Crystal record: ScCuF6 (R-3m)

ScCuF6 was derived from AcCuF6 (R-3m) by replacing Ac by La, then replacing La by Sc.

Method
VASP relaxed the cell in PBEsol, with PBE PAW potentials (F, Sc_sv, Cu), a 520 eV cutoff, Gaussian smearing of 0.02 eV, at least 30 steps in each loop of a response to a field. That geometry also served for the hybrid HSE06 (VASP). A copy was also relaxed with the machine-learned potential SevenNet-0.

Computing times, on virtual CPUs of a shared Intel Xeon server
Method | k-points | One run
PBEsol (VASP) | 5×5×5 | not given
r2SCAN (VASP) | 5×5×5 | not given
MS-PBEl (VASP) | 5×5×5 | not given
r2SCAN0 (VASP) | 3×3×3 | not given
HSE06 (VASP) | 3×3×3 | not given
SevenNet-0 | n/a | under 1 s on 1 CPU
PBEsol+DMFT (w2dynamics) | 12×12×12 | 7.8 min on 8 CPUs
One run is the wall time to compute the 8-atom cell from scratch, at fixed geometry with those k-points, plus any analysis of its bands, orbitals and charges, which differs between methods. DMFT's k-points and times are for primitive cells, which can have fewer atoms, and one run covers its bands and all the iterations of its loop.

A machine-learned potential finds that this structure, once disturbed, distorts and gains at least 364 meV per atom. The spins were started parallel, and another order may lie lower.

Properties
Property | Method and value
Band gap (eV) | PBEsol gives 0.17, HSE06 gives 2.78
Formation energy (eV/atom) | PBEsol gives −2.261, SevenNet-0 gives −2.241
Spin moment per atom (μB) | PBEsol gives 0.25, HSE06 gives 0.25
Volume per atom (Å³) | PBEsol gives 10.19, SevenNet-0 gives 10.18
Highest TO phonon at Γ (cm⁻¹) | SevenNet-0 gives 552

The PBEsol gap is so narrow that the bands may be crossed or inverted. r2SCAN0 typically makes a semiconductor's gap 0.7 eV too wide. The hybrid r2SCAN0 in the program VASP disagrees on the band gap, giving 4.07 eV. Dynamical mean-field theory (PBEsol+DMFT in w2dynamics; U = 9.4 eV and J = 0.98 eV on Cu d; a static U of 12 eV on F p) describes the paramagnet at 600 K. Such results depend on U and J, and a gap is typically 0.6 eV off. The paramagnet is an insulator, whose states are 43% Cu d just below the gap and 31% just above. It has a gap of about 4.3 eV and unscreened d moments of up to 1.8 μB.

Stability
At 0 K, r2SCAN in the program VASP finds it unstable, with imaginary vibration at the zone centre (down to 211i cm⁻¹).

Structure
data_ScCuF6
_symmetry_space_group_name_H-M 'R-3m'
_symmetry_Int_Tables_number 166
_cell_length_a 6.524
_cell_length_b 6.524
_cell_length_c 6.635
_cell_angle_alpha 90
_cell_angle_beta 90
_cell_angle_gamma 120
loop_
_atom_site_label
_atom_site_fract_x
_atom_site_fract_y
_atom_site_fract_z
F1 0.1256 0.2513 0.1832
Cu1 0 0 0
Sc1 0 0 0.5

Cu has 6 F at 1.87 Å.